Relaxed structures: GeSi5

A uniaxial stress strained GeSi5 along [001]. Positive strain is tensile. The atoms and the rest of the lattice relaxed, so that the only stress is the imposed one.

GeSi5 (Imm2), +1% uniaxial strain along [001], relaxed in PBEsol (Quantum ESPRESSO):
{"group": "Imm2", "cell": {"a": 3.857, "b": 11.561, "c": 5.518}, "sites": [["Ge", "2a", 0, 0, 0.5001], ["Si", "2b", 0, 0.5, 0.2567], ["Si", "4d", 0, 0.1691, 0.2465], ["Si", "4d", 0, 0.3329, 0.5001]]}

GeSi5 (Imm2), +1% uniaxial strain along [001], relaxed in r2SCAN (VASP):
{"group": "Imm2", "cell": {"a": 3.862, "b": 11.578, "c": 5.526}, "sites": [["Ge", "2a", 0, 0, 0.5001], ["Si", "2b", 0, 0.5, 0.2566], ["Si", "4d", 0, 0.169, 0.2466], ["Si", "4d", 0, 0.3329, 0.5]]}

GeSi5 (Imm2), +2% uniaxial strain along [001], relaxed in PBEsol (Quantum ESPRESSO):
{"group": "Imm2", "cell": {"a": 3.847, "b": 11.531, "c": 5.572}, "sites": [["Ge", "2a", 0, 0, 0.4999], ["Si", "2b", 0, 0.5, 0.7433], ["Si", "4d", 0, 0.1691, 0.7534], ["Si", "4d", 0, 0.3329, 0.4999]]}

GeSi5 (Imm2), +2% uniaxial strain along [001], relaxed in r2SCAN (VASP):
{"group": "Imm2", "cell": {"a": 3.852, "b": 11.55, "c": 5.581}, "sites": [["Ge", "2a", 0, 0, 0.4999], ["Si", "2b", 0, 0.5, 0.7434], ["Si", "4d", 0, 0.169, 0.7534], ["Si", "4d", 0, 0.3329, 0.5]]}

GeSi5 (Imm2), +3% uniaxial strain along [001], relaxed in PBEsol (Quantum ESPRESSO):
{"group": "Imm2", "cell": {"a": 3.837, "b": 11.501, "c": 5.627}, "sites": [["Ge", "2a", 0, 0, 0.5001], ["Si", "2b", 0, 0.5, 0.2566], ["Si", "4d", 0, 0.1691, 0.2466], ["Si", "4d", 0, 0.3329, 0.5001]]}

GeSi5 (Imm2), +3% uniaxial strain along [001], relaxed in r2SCAN (VASP):
{"group": "Imm2", "cell": {"a": 3.843, "b": 11.522, "c": 5.636}, "sites": [["Ge", "2a", 0, 0, 0.5002], ["Si", "2b", 0, 0.5, 0.2566], ["Si", "4d", 0, 0.1691, 0.2466], ["Si", "4d", 0, 0.3329, 0.5]]}

GeSi5 (Imm2), +3% uniaxial strain along [001], other dimensions held, relaxed in PBEsol (Quantum ESPRESSO):
{"group": "Imm2", "cell": {"a": 3.868, "b": 11.593, "c": 5.627}, "sites": [["Ge", "2a", 0, 0, 0.5002], ["Si", "2b", 0, 0.5, 0.2567], ["Si", "4d", 0, 0.1691, 0.2465], ["Si", "4d", 0, 0.3329, 0.5]]}

GeSi5 (Imm2), +3% uniaxial strain along [001], other dimensions held, relaxed in r2SCAN (VASP):
{"group": "Imm2", "cell": {"a": 3.872, "b": 11.61, "c": 5.636}, "sites": [["Ge", "2a", 0, 0, 0.5002], ["Si", "2b", 0, 0.5, 0.2567], ["Si", "4d", 0, 0.1691, 0.2466], ["Si", "4d", 0, 0.3329, 0.5]]}
